TiZrPbSe6 (R3)

This crystal was modelled from HfZrSnSe6 (R3; itself made from HfSe2 by substitution) by replacing Hf by Ti, then replacing Sn by Pb.

r2SCAN+rVV10: meta-GGA DFT (our DFT code), gave the structure
HSE06: hybrid DFT (our DFT code), at the r2SCAN+rVV10 geometry
rVV10: plane-wave DFT (our DFT code), relaxed for itself
LDA: plane-wave DFT (GPAW), at the r2SCAN+rVV10 geometry

Computing times, on virtual CPUs of a shared AMD EPYC server
Method | k-points | One run
r2SCAN+rVV10 (our DFT code) | 6×6×6 | 1.8 min on 1 CPU
r2SCAN+rVV10 (VASP) | 6×6×6 | not given
rVV10 (our DFT code) | 6×6×6 | 70 s on 1 CPU
LDA (GPAW) | 6×6×6 | not given
r2SCAN (VASP) | 6×6×6 | not given
r2SCAN+SOC (VASP) | 6×6×6 | not given
HSE06 (our DFT code) | 6×6×6 | 93 s on 8 CPUs
One run is the wall time to compute the 9-atom cell from scratch, at fixed geometry with those k-points, plus any analysis of its bands, orbitals and charges, which differs between methods.

HSE06 tends to make a metal's bands too wide and its moments too large, so a GGA is often nearer to measurement. The density of states is a broadened average over interpolated bands, and can be 20% or more from the value at the Fermi level itself.

The crystal is trigonal (R3). Its primitive cell in POSCAR format:
TiZrPbSe6
1.0
3.3122 1.9123 5.9553
-3.3122 1.9123 5.9553
0 -3.8246 5.9553
Se Zr Pb Ti
6 1 1 1
Direct
0.7933 0.0618 0.4076
0.232 0.8883 0.617
0.4076 0.7933 0.0618
0.8883 0.617 0.232
0.0618 0.4076 0.7933
0.617 0.232 0.8883
0.666 0.666 0.666
0.3342 0.3342 0.3342
0.9998 0.9998 0.9998

Method | Formation energy (eV/atom) | Volume per atom (Å³) | Density of states at E_F (states/eV per atom)
r2SCAN+rVV10 | −0.945 | 25.15 | 0.64
HSE06 | n/a | n/a | 0.46
rVV10 | −0.781 | 26.06 | 0.82
LDA | n/a | n/a | 0.71

It has no band gap in r2SCAN+rVV10, and the states at the Fermi level are mainly Se p. It has none in HSE06 either.